Cu2HgGeSe2Te2 (Fmm2)

The starting structure is a calculated one from the Open Quantum Materials Database.

Structure relaxed by r2SCAN in our DFT code. Relaxed separately: PBEsol (our DFT code) and the machine-learned potential SevenNet-l3i5.

Computing times, on virtual CPUs of a shared Intel Xeon server
Method | k-points | One run
r2SCAN (our DFT code) | 7×7×7 | 2.6 min on 2 CPUs
r2SCAN (VASP) | 7×7×7 | not given
PBEsol (our DFT code) | 7×7×7 | 97 s on 2 CPUs
r2SCAN+SOC (our DFT code) | 7×7×7 | 4.6 min on 4 CPUs
HSE06 (our DFT code) | 7×7×7 | 2.1 min on 12 CPUs
HSE12 (our DFT code) | 7×7×7 | 3.4 min on 12 CPUs
SevenNet-l3i5 | n/a | under 1 s on 1 CPU
One run is the wall time to compute the 8-atom cell from scratch, at fixed geometry with those k-points, plus any analysis of its bands, orbitals and charges, which differs between methods.

The density of states is a broadened average over interpolated bands, and can be 20% or more from the value at the Fermi level itself.

The crystal is orthorhombic, Fmm2 (No. 42), with a = 8.477 Å, b = 8.515 Å, c = 11.492 Å. Its sites are Cu 8b (1/4, 1/4, 0.4983); Ge 4a (0, 0, 0.2689); Se 8d (0.229, 0, 0.3967); Te 8c (0, 0.234, 0.1218); Hg 4a (0, 0, 0.7639).

Property | r2SCAN | PBEsol | SevenNet-l3i5
Formation energy (eV/atom) | −0.206 | −0.141 | −0.182
Volume per atom (Å³) | 25.92 | 25.32 | 26.71
Bulk modulus (GPa) | n/a | 59 | 50
Density of states at E_F (states/eV per atom) | 0.07 | 0.10 | n/a
Shear modulus (GPa) | n/a | 22 | 16
Debye temperature from elasticity (K) | n/a | 205 | 180
Highest phonon at Γ (cm⁻¹) | n/a | 238 | 230

It has no band gap in r2SCAN, and the states at the Fermi level are mainly Te p and Cu d.

At 0 K, PBEsol finds no imaginary vibration at the zone centre.